Orthorhombic Bi4S2SeTe3 from first principles

This crystal was modelled from Sb4S2SeTe3 (Imm2; itself made from Sb2Te3 by substitution) by replacing Sb by Bi.

We optimised the atoms and lattice with plane-wave r2SCAN in VASP, keeping the symmetry. We then ran the hybrid HSE06 (VASP) on the result. For comparison we relaxed it with PBEsol (VASP) and the machine-learned potential MACE-MPA-0.

Computing times, on virtual CPUs of a shared Intel Xeon server
Method | k-points | One run
r2SCAN (VASP) | 8×8×8 | 3.8 min on 12 CPUs
PBEsol (VASP) | 8×8×8 | 3.2 min on 8 CPUs
HSE06 (VASP) | 8×8×8 | 5.1 h on 16 CPUs
MACE-MPA-0 | n/a | under 1 s on 1 CPU
One run is the wall time to compute the 10-atom cell from scratch, at fixed geometry with those k-points, plus any analysis of its bands, orbitals and charges, which differs between methods. HSE06 (VASP) takes its exact exchange from every second k-point along each axis.

A machine-learned potential finds that this structure, once disturbed, distorts and gains at least 136 meV per atom. The formation energy's elemental references include the S8 molecule. HSE06 tends to make a metal's bands too wide and its moments too large, so a GGA is often nearer to measurement. The density of states is a broadened average over interpolated bands, and can be 20% or more from the value at the Fermi level itself.

The crystal is orthorhombic (Imm2). Its primitive cell in extended XYZ format, in Å:
10
Lattice="-4.362 0 0 0 6.0952 0 2.181 -3.0476 -11.7081" pbc="T T T"
S 0 0 -2.724
S -2.181 3.048 -4.141
Se 0 3.048 -11.685
Bi 0 3.048 -2.522
Bi -2.181 0 -9.381
Bi 0 3.048 -7.437
Bi -2.181 0 -4.374
Te -2.181 3.048 -9.622
Te 0 0 -6.825
Te 0 0 -11.538

Property | r2SCAN | HSE06 | PBEsol | MACE-MPA-0
Formation energy (eV/atom) | −0.048 | n/a | −0.065 | −0.090
Volume per atom (Å³) | 31.13 | n/a | 29.57 | 30.92
Density of states at E_F (states/eV per atom) | 0.37 | 0.30 | 0.43 | n/a

It has no band gap in r2SCAN. It has none in HSE06 either.

At 0 K, MACE-MPA-0 finds it unstable, with imaginary vibration at the zone centre (down to 80i cm⁻¹).